Trigonal CsSrCaO6Br from first principles

CsSrCaO6Br was modelled from CsSr2O6I (R3) by replacing 50% of the Sr by Ca in an ordered pattern, then replacing I by Br.

How was it computed?
HSE06: hybrid DFT (VASP), gave the structure
r2SCAN: meta-GGA DFT (VASP), relaxed for itself
SevenNet-l3i5: machine-learned potential, relaxed for itself

Computing times, on virtual CPUs of a shared Intel Xeon server
Method | k-points | One run
HSE06 (VASP) | 3×3×3 | 6.1 min on 8 CPUs
r2SCAN (VASP) | 6×6×6 | 3.5 min on 2 CPUs
r2SCAN-L (VASP) | 6×6×6 | 2.9 min on 2 CPUs
SCAN (VASP) | 6×6×6 | 7.1 min on 2 CPUs
DSH (VASP) | 3×3×3 | 3.6 min on 8 CPUs
SevenNet-l3i5 | n/a | under 1 s on 1 CPU
One run is the wall time to compute the 10-atom cell from scratch, at fixed geometry with those k-points, plus any analysis of its bands, orbitals and charges, which differs between methods. One run of DSH (VASP) leaves out the run for its permittivity. Semilocal runs correct the energies, forces and stresses of HSE06 (VASP) for a coarse k-mesh, and a single run's time leaves them out.

The formation energy's elemental references include the Br2 molecule. The HSE06 k-mesh is coarse, which can put its gap about 0.05 eV off.

Where are the atoms?
The crystal is trigonal (R3). Its primitive cell in POSCAR format:
CsSrCaO6Br
1.0
2.9183 1.6849 5.5221
-2.9183 1.6849 5.5221
0 -3.3697 5.5221
O Ca Sr Br Cs
6 1 1 1 1
Direct
0.7806 0.2739 0.4844
0.2739 0.4844 0.7806
0.4844 0.7806 0.2739
0.4554 0.1165 0.5904
0.1165 0.5904 0.4554
0.5904 0.4554 0.1165
0.7831 0.7831 0.7831
0.2553 0.2553 0.2553
0.4531 0.4531 0.4531
0.9958 0.9958 0.9958

Cs has 3 O at 2.72 Å; Sr has 6 O at 2.45 to 2.61 Å; Ca has 6 O at 2.29 to 2.55 Å.

What does the calculation predict?
Band gap (eV): HSE06 gives 3.38, r2SCAN gives 1.84
Formation energy (eV/atom): HSE06 gives −1.242, r2SCAN gives −1.408, SevenNet-l3i5 gives −1.273
Volume per atom (Å³): HSE06 gives 16.29, r2SCAN gives 16.37, SevenNet-l3i5 gives 16.94
Bulk modulus (GPa): SevenNet-l3i5 gives 58
Harmonic-mean electron mass (m_e): HSE06 gives 0.775, r2SCAN gives 0.906

In HSE06 the conduction edge is mainly O p and Br s. The hybrid DSH in the program VASP disagrees on the band gap, giving 5.25 eV.

What is known of its stability?
At 0 K, SevenNet-l3i5 finds no imaginary vibration in a supercell of 80 atoms.